Relaxed structures: Ti6PdSn

One point defect at a time was put into Ti6PdSn: Ti vacancy; Ti-on-Sn antisite. The perfect cell has 32 atoms. Its lattice was held, and the atoms relaxed.

A neutral Ti vacancy in Ti6PdSn (Pm-3), 32-atom cell, relaxed in r2SCAN:
{"group": "Imm2", "cell": {"a": 10.262, "b": 10.262, "c": 10.262}, "sites": [["Pd", "4d", 0, 0.2469, 0.9999], ["Pd", "4d", 0, 0.2518, 0.5011], ["Sn", "4c", 0.2453, 0.5, 0.2473], ["Sn", "4c", 0.2495, 0.5, 0.7522], ["Ti", "2a", 0, 0, 0.117], ["Ti", "2a", 0, 0, 0.3769], ["Ti", "2a", 0, 0, 0.6218], ["Ti", "2a", 0, 0, 0.8779], ["Ti", "2b", 0, 0.5, 0.0941], ["Ti", "2b", 0, 0.5, 0.3776], ["Ti", "2b", 0, 0.5, 0.6393], ["Ti", "8e", 0.1214, 0.2513, 0.2497], ["Ti", "8e", 0.1216, 0.2461, 0.7529], ["Ti", "8e", 0.2417, 0.3721, 0.5018], ["Ti", "8e", 0.2466, 0.1317, 0.4993]]}

A neutral Ti vacancy in Ti6PdSn (Pm-3), 32-atom cell, relaxed in PBEsol:
{"group": "Imm2", "cell": {"a": 10.161, "b": 10.161, "c": 10.161}, "sites": [["Pd", "4d", 0, 0.2467, 0.9997], ["Pd", "4d", 0, 0.2519, 0.5012], ["Sn", "4c", 0.2452, 0.5, 0.2472], ["Sn", "4c", 0.2492, 0.5, 0.7527], ["Ti", "2a", 0, 0, 0.1173], ["Ti", "2a", 0, 0, 0.3771], ["Ti", "2a", 0, 0, 0.6224], ["Ti", "2a", 0, 0, 0.8779], ["Ti", "2b", 0, 0.5, 0.0922], ["Ti", "2b", 0, 0.5, 0.3773], ["Ti", "2b", 0, 0.5, 0.6388], ["Ti", "8e", 0.1214, 0.2509, 0.2501], ["Ti", "8e", 0.1218, 0.2463, 0.7525], ["Ti", "8e", 0.2419, 0.3725, 0.5017], ["Ti", "8e", 0.2463, 0.1318, 0.4998]]}

A neutral Ti-on-Sn antisite in Ti6PdSn (Pm-3), 32-atom cell, relaxed in r2SCAN:
{"group": "Im-3", "cell": {"a": 10.262}, "sites": [["Pd", "8c", 0.25, 0.25, 0.25], ["Sn", "6b", 0, 0, 0.5], ["Ti", "2a", 0, 0, 0], ["Ti", "24g", 0, 0.1297, 0.2446], ["Ti", "24g", 0, 0.3723, 0.2514]]}

A neutral Ti-on-Sn antisite in Ti6PdSn (Pm-3), 32-atom cell, relaxed in PBEsol:
{"group": "Im-3", "cell": {"a": 10.161}, "sites": [["Pd", "8c", 0.25, 0.25, 0.25], ["Sn", "6b", 0, 0, 0.5], ["Ti", "2a", 0, 0, 0], ["Ti", "24g", 0, 0.1293, 0.2449], ["Ti", "24g", 0, 0.3724, 0.2511]]}
